Computed properties of Ir2Pb5 (C2/c)

Ir2Pb5 was built from Ir2In5 (C2/c) by replacing In by Pb.

Method
Structure relaxed by r2SCAN in our DFT code. Relaxed separately: the hybrid HSE06 (our DFT code), PBEsol (our DFT code) and the machine-learned potential PET-OMat-S.

Computing times, on virtual CPUs of a shared AMD EPYC server
Method | k-points | One run
r2SCAN (our DFT code) | 6×6×4 | 91 s on 2 CPUs
PBEsol (our DFT code) | 6×6×4 | 1.9 min on 1 CPU
OFR2 (VASP) | 6×6×4 | not given
r2SCAN (our DFT code, second run) | 6×6×4 | 68 s on 2 CPUs
HSE06 (our DFT code) | 6×6×4 | 82 s on 12 CPUs
HSE12s (our DFT code) | 6×6×4 | 74 s on 12 CPUs
PET-OMat-S | n/a | under 1 s on 1 CPU
One run is the wall time to compute the 14-atom cell from scratch, at fixed geometry with those k-points, plus any analysis of its bands, orbitals and charges, which differs between methods.

The cell's proportions changed by 43% as it relaxed. HSE06 tends to make a metal's bands too wide and its moments too large, so a GGA is often nearer to measurement. The density of states is a broadened average over interpolated bands, and can be 20% or more from the value at the Fermi level itself.

Structure
The crystal is monoclinic, C2/c (No. 15), with a = 15.131 Å, b = 6.717 Å, c = 6.953 Å, β = 102.8°. Its sites are Pb 4e (0, 0.066, 1/4), 8f (0.4100, 0.111, 0.058), 8f (0.2110, 0.114, 0.286); Ir 8f (0.1163, 0.227, 0.588).

Properties
Property | r2SCAN | HSE06 | PBEsol | PET-OMat-S
Formation energy (eV/atom) | 0.101 | 0.096 | 0.169 | 0.168
Volume per atom (Å³) | 24.61 | 24.29 | 24.04 | 25.24
Bulk modulus (GPa) | 81 | n/a | 86 | 71
Density of states within 0.4 eV of E_F (states/eV per atom) | 0.50 | 0.41 | 0.53 | n/a
Shear modulus (GPa) | 21 | n/a | 24 | 16
Debye temperature from elasticity (K) | 142 | n/a | 151 | 125
Highest phonon at Γ (cm⁻¹) | n/a | n/a | 147 | 134

It has no band gap in r2SCAN, and the states at the Fermi level are mainly Pb p and Ir d. It has none in HSE06 or HSE12s either.

Stability
At 0 K, PBEsol finds no imaginary vibration at the zone centre. In r2SCAN it is unstable against its elements.